Relaxed structures: Sr2FeMoO6

In Sr2FeMoO6, every O atom was replaced by S or Se. Each began in the structure of Sr2FeMoO6, and the atoms and the lattice relaxed within its symmetry.

Sr2FeMoO6 (Fm-3m), spin-polarized, unstable to distortion according to a learned potential, relaxed in PBEsol (VASP):
{"group": "Fm-3m", "cell": {"a": 7.866}, "sites": [["Fe", "4a", 0, 0, 0], ["Mo", "4b", 0, 0, 0.5], ["O", "24e", 0, 0, 0.2552], ["Sr", "8c", 0.25, 0.25, 0.25]]}
